Computed properties of ScNi5Al4 (P4/mmm)

The starting structure is a calculated one from the Alexandria database (agm006041688).

Method
r2SCAN: meta-GGA DFT (our DFT code), gave the structure
HSE06: hybrid DFT (our DFT code), at the r2SCAN geometry
PBEsol: plane-wave DFT (our DFT code), relaxed for itself
PET-OMat-S: machine-learned potential, relaxed for itself

Computing times, on virtual CPUs of a shared AMD EPYC server
Method | k-points | One run
r2SCAN (our DFT code) | 11×11×2 | 52 s on 1 CPU
r2SCAN (VASP) | 11×11×2 | not given
PBEsol (our DFT code) | 11×11×2 | 26 s on 1 CPU
r2SCAN (our DFT code, second run) | 11×11×2 | 25 s on 1 CPU
HSE06 (our DFT code) | 10×10×2 | 1.8 min on 4 CPUs
PET-OMat-S | n/a | under 1 s on 1 CPU
One run is the wall time to compute the 10-atom cell from scratch, at fixed geometry with those k-points, plus any analysis of its bands, orbitals and charges, which differs between methods.

The properties listed below are for a state with no moment on Ni. HSE06 tends to make a metal's bands too wide and its moments too large, so a GGA is often nearer to measurement. The density of states is a broadened average over interpolated bands, and can be 20% or more from the value at the Fermi level itself.

Structure
data_ScNi5Al4
_symmetry_space_group_name_H-M 'P4/mmm'
_symmetry_Int_Tables_number 123
_cell_length_a 2.898
_cell_length_b 2.898
_cell_length_c 14.845
_cell_angle_alpha 90
_cell_angle_beta 90
_cell_angle_gamma 90
loop_
_atom_site_label
_atom_site_fract_x
_atom_site_fract_y
_atom_site_fract_z
Al1 0 0 0.2149
Al2 0 0 0.4057
Sc1 0 0 0
Ni1 0.5 0.5 0.5
Ni2 0.5 0.5 0.1239
Ni3 0.5 0.5 0.3124

Properties
Property | Method and value
Formation energy (eV/atom) | r2SCAN gives −0.629, PBEsol gives −0.630, PET-OMat-S gives −0.612
Volume per atom (Å³) | r2SCAN gives 12.46, PBEsol gives 12.39, PET-OMat-S gives 12.75
Bulk modulus (GPa) | PBEsol gives 158, PET-OMat-S gives 142
Density of states at E_F (states/eV per atom) | r2SCAN gives 0.48, HSE06 gives 0.38, PBEsol gives 0.49
Shear modulus (GPa) | PBEsol gives 61, PET-OMat-S gives 62
Highest phonon at Γ (cm⁻¹) | PBEsol gives 373, PET-OMat-S gives 357

It has no band gap in r2SCAN. It has none in HSE06 either.

Stability
At 0 K, PBEsol finds no imaginary vibration at the zone centre.